WMo2ReS8 (P-6m2)

The starting structure is that of MoS2 (P6_3/mmc), with 1/4 of the Mo replaced by W and 1/4 of the Mo replaced by Re in one ordered arrangement.

How was it computed?
We optimised the atoms and lattice with plane-wave PBE+D3(BJ) in GPAW, keeping the symmetry.

Computing times, on virtual CPUs of a shared server
Method | k-points | One run
PBE+D3(BJ) (GPAW) | 12×12×2 | 2.9 min on 6 CPUs
r2SCAN (VASP) | 12×12×2 | not given
One run is the wall time to compute the 12-atom cell from scratch, at fixed geometry with those k-points, plus any analysis of its bands, orbitals and charges, which differs between methods.

A machine-learned potential finds that this structure, once disturbed, distorts and gains at least 11 meV per atom. The density of states is a broadened average over interpolated bands, and can be 20% or more from the value at the Fermi level itself. The formation energy's elemental references include the S8 molecule.

What does the calculation predict?
Method | Formation energy (eV/atom) | Volume per atom (Å³) | Density of states within 0.4 eV of E_F (states/eV per atom)
PBE+D3(BJ) | −0.847 | 17.15 | 0.25

It has no band gap in PBE+D3(BJ), and the states at the Fermi level are mainly Re d.

Where are the atoms?
The crystal is hexagonal (P-6m2). Its primitive cell in POSCAR format:
WMo2ReS8
1.0
-1.5733 2.7251 0
-1.5733 -2.7251 0
0 0 24.005
S Mo W Re
8 2 1 1
Direct
0.6667 0.3333 0.1827
0.3333 0.6667 0.065
0.6667 0.3333 0.3134
0.3333 0.6667 0.935
0.6667 0.3333 0.6866
0.3333 0.6667 0.5657
0.6667 0.3333 0.8173
0.3333 0.6667 0.4343
0.3333 0.6667 0.2481
0.3333 0.6667 0.7519
0.6667 0.3333 0.5
0.6667 0.3333 0